Relaxed structures: Hg2AsI

The amount of Se in Hg2AsI was varied, by putting it in place of one As atom in cells of 28 and 16 atoms. In each cell the atoms and the lattice relaxed.

Se substituting for As in Hg2AsI (R3m), 14.3% Se, relaxed in PBEsol (VASP):
{"group": "R3", "cell": {"a": 11.954, "c": 22.847}, "sites": [["As", "9b", 0.0451, 0.8081, 0.6038], ["As", "9b", 0.1523, 0.4264, 0.9377], ["Hg", "3a", 0, 0, 0.0568], ["Hg", "3a", 0, 0, 0.5971], ["Hg", "9b", 0.0462, 0.8114, 0.7149], ["Hg", "9b", 0.0623, 0.8195, 0.2639], ["Hg", "9b", 0.1342, 0.4179, 0.5981], ["Hg", "9b", 0.144, 0.4305, 0.0488], ["I", "3a", 0, 0, 0.4506], ["I", "9b", 0.0462, 0.8062, 0.1166], ["I", "9b", 0.1411, 0.4279, 0.4501], ["Se", "3a", 0, 0, 0.9435]]}

Se substituting for As in Hg2AsI (R3m), 25% Se, relaxed in PBEsol (VASP):
{"group": "R3m", "cell": {"a": 9.047, "c": 22.868}, "sites": [["As", "9b", 0.0047, 0.5024, 0.1337], ["Hg", "3a", 0, 0, 0.0147], ["Hg", "3a", 0, 0, 0.4773], ["Hg", "9b", 0.0026, 0.5013, 0.0226], ["Hg", "9b", 0.0135, 0.5067, 0.4756], ["I", "3a", 0, 0, 0.6227], ["I", "9b", 0.1712, 0.3423, 0.9533], ["Se", "3a", 0, 0, 0.13]]}
